Relaxed structures: Ge3Si3N8

A uniaxial stress strained Ge3Si3N8 along [001]. Positive strain is tensile. The atoms and the rest of the lattice relaxed, so that the only stress is the imposed one.

Ge3Si3N8 (C2), +0.8% uniaxial strain along [001], relaxed in PBEsol:
{"group": "C2", "cell": {"a": 9.39, "b": 6.622, "c": 6.629, "beta": 134.77}, "sites": [["Ge", "2b", 0, 0.1166, 0.5], ["Ge", "4c", 0.1214, 0.5026, 0.372], ["N", "4c", 0.0362, 0.276, 0.7597], ["N", "4c", 0.0366, 0.732, 0.8209], ["N", "4c", 0.2166, 0.0328, 0.2388], ["N", "4c", 0.2252, 0.959, 0.7015], ["Si", "2a", 0, 0.8825, 0], ["Si", "4c", 0.249, 0.2481, 0.1197]]}

Ge3Si3N8 (C2), +1.6% uniaxial strain along [001], relaxed in PBEsol:
{"group": "C2", "cell": {"a": 9.414, "b": 6.604, "c": 6.645, "beta": 134.78}, "sites": [["Ge", "2b", 0, 0.3824, 0.5], ["Ge", "4c", 0.2496, 0.9974, 0.6273], ["N", "4c", 0.0224, 0.9672, 0.2396], ["N", "4c", 0.0239, 0.5411, 0.2985], ["N", "4c", 0.2153, 0.2677, 0.1787], ["N", "4c", 0.2233, 0.2244, 0.7595], ["Si", "2a", 0, 0.1181, 0], ["Si", "4c", 0.1292, 0.7519, 0.8801]]}

Ge3Si3N8 (C2), +2.4% uniaxial strain along [001], relaxed in PBEsol:
{"group": "C2", "cell": {"a": 9.438, "b": 6.585, "c": 6.625, "beta": 134.48}, "sites": [["Ge", "2b", 0, 0.3813, 0.5], ["Ge", "4c", 0.2498, 0.9975, 0.6266], ["N", "4c", 0.0227, 0.9672, 0.2403], ["N", "4c", 0.0242, 0.5413, 0.2986], ["N", "4c", 0.2149, 0.2674, 0.1783], ["N", "4c", 0.2231, 0.2247, 0.7593], ["Si", "2a", 0, 0.1187, 0], ["Si", "4c", 0.1292, 0.7519, 0.8799]]}

Ge3Si3N8 (C2), +2.4% uniaxial strain along [001], other dimensions held, relaxed in PBEsol:
{"group": "C2", "cell": {"a": 9.477, "b": 6.64, "c": 6.687, "beta": 134.72}, "sites": [["Ge", "2b", 0, 0.3821, 0.5], ["Ge", "4c", 0.2496, 0.9976, 0.6271], ["N", "4c", 0.0234, 0.9663, 0.2394], ["N", "4c", 0.0249, 0.5422, 0.3007], ["N", "4c", 0.2143, 0.2687, 0.1768], ["N", "4c", 0.2223, 0.2233, 0.7597], ["Si", "2a", 0, 0.1184, 0], ["Si", "4c", 0.1291, 0.7518, 0.8801]]}
